Relaxed structures: V4CN3

A uniaxial stress strained V4CN3 along [11-20]. Positive strain is tensile. The atoms and the rest of the lattice relaxed, so that the only stress is the imposed one.

V4CN3 (P3m1), -0.75% uniaxial strain along [11-20], relaxed in r2SCAN (VASP):
{"group": "Cm", "cell": {"a": 5.28, "b": 3.017, "c": 10.833, "beta": 90.18}, "sites": [["C", "2a", 0.1626, 0.5, 0.6844], ["N", "2a", 0.1654, 0.5, 0.1819], ["N", "2a", 0.3343, 0, 0.9349], ["N", "2a", 0.337, 0, 0.4316], ["V", "2a", 0.1659, 0.5, 0.0096], ["V", "2a", 0.1685, 0.5, 0.5084], ["V", "2a", 0.3318, 0, 0.7594], ["V", "2a", 0.3345, 0, 0.2597]]}

V4CN3 (P3m1), -0.75% uniaxial strain along [11-20], relaxed in PBE (VASP):
{"group": "Cm", "cell": {"a": 5.302, "b": 3.031, "c": 10.875, "beta": 90.21}, "sites": [["C", "2a", 0.1622, 0.5, 0.6842], ["N", "2a", 0.1653, 0.5, 0.182], ["N", "2a", 0.3343, 0, 0.9349], ["N", "2a", 0.3373, 0, 0.4316], ["V", "2a", 0.1661, 0.5, 0.0097], ["V", "2a", 0.1689, 0.5, 0.5083], ["V", "2a", 0.3315, 0, 0.7597], ["V", "2a", 0.3344, 0, 0.2597]]}

V4CN3 (P3m1), -1.5% uniaxial strain along [11-20], relaxed in r2SCAN (VASP):
{"group": "Cm", "cell": {"a": 5.294, "b": 2.995, "c": 10.858, "beta": 90.34}, "sites": [["C", "2a", 0.159, 0.5, 0.6841], ["N", "2a", 0.164, 0.5, 0.1817], ["N", "2a", 0.3351, 0, 0.9347], ["N", "2a", 0.3404, 0, 0.4315], ["V", "2a", 0.1652, 0.5, 0.0098], ["V", "2a", 0.1701, 0.5, 0.5086], ["V", "2a", 0.3305, 0, 0.7596], ["V", "2a", 0.3356, 0, 0.26]]}

V4CN3 (P3m1), -1.5% uniaxial strain along [11-20], relaxed in PBE (VASP):
{"group": "Cm", "cell": {"a": 5.315, "b": 3.008, "c": 10.903, "beta": 90.39}, "sites": [["C", "2a", 0.1582, 0.5, 0.6838], ["N", "2a", 0.1639, 0.5, 0.1818], ["N", "2a", 0.3353, 0, 0.9346], ["N", "2a", 0.3409, 0, 0.4314], ["V", "2a", 0.1656, 0.5, 0.01], ["V", "2a", 0.1708, 0.5, 0.5085], ["V", "2a", 0.33, 0, 0.76], ["V", "2a", 0.3355, 0, 0.26]]}

V4CN3 (P3m1), -2.25% uniaxial strain along [11-20], relaxed in r2SCAN (VASP):
{"group": "Cm", "cell": {"a": 5.307, "b": 2.972, "c": 10.884, "beta": 90.46}, "sites": [["C", "2a", 0.1561, 0.5, 0.6838], ["N", "2a", 0.1628, 0.5, 0.1815], ["N", "2a", 0.3359, 0, 0.9344], ["N", "2a", 0.3433, 0, 0.4313], ["V", "2a", 0.1645, 0.5, 0.0101], ["V", "2a", 0.1714, 0.5, 0.5088], ["V", "2a", 0.3295, 0, 0.7599], ["V", "2a", 0.3364, 0, 0.2602]]}

V4CN3 (P3m1), -2.25% uniaxial strain along [11-20], relaxed in PBE (VASP):
{"group": "Cm", "cell": {"a": 5.327, "b": 2.985, "c": 10.931, "beta": 90.53}, "sites": [["C", "2a", 0.1547, 0.5, 0.6835], ["N", "2a", 0.1625, 0.5, 0.1816], ["N", "2a", 0.3363, 0, 0.9343], ["N", "2a", 0.3441, 0, 0.4312], ["V", "2a", 0.1652, 0.5, 0.0103], ["V", "2a", 0.1723, 0.5, 0.5088], ["V", "2a", 0.3286, 0, 0.7601], ["V", "2a", 0.3362, 0, 0.2603]]}

V4CN3 (P3m1), -2.25% uniaxial strain along [11-20], other dimensions held, relaxed in r2SCAN (VASP):
{"group": "Cm", "cell": {"a": 5.266, "b": 2.972, "c": 10.803, "beta": 90.0}, "sites": [["C", "2a", 0.1591, 0.5, 0.316], ["N", "2a", 0.1636, 0.5, 0.8184], ["N", "2a", 0.3355, 0, 0.0656], ["N", "2a", 0.3417, 0, 0.5686], ["V", "2a", 0.1645, 0.5, 0.9901], ["V", "2a", 0.1703, 0.5, 0.4912], ["V", "2a", 0.3303, 0, 0.2403], ["V", "2a", 0.335, 0, 0.7399]]}

V4CN3 (P3m1), -2.25% uniaxial strain along [11-20], other dimensions held, relaxed in PBE (VASP):
{"group": "Cm", "cell": {"a": 5.289, "b": 2.985, "c": 10.845, "beta": 90.0}, "sites": [["C", "2a", 0.1586, 0.5, 0.3162], ["N", "2a", 0.1635, 0.5, 0.8183], ["N", "2a", 0.3358, 0, 0.0657], ["N", "2a", 0.3421, 0, 0.5686], ["V", "2a", 0.1647, 0.5, 0.99], ["V", "2a", 0.1707, 0.5, 0.4913], ["V", "2a", 0.3299, 0, 0.24], ["V", "2a", 0.3348, 0, 0.7399]]}
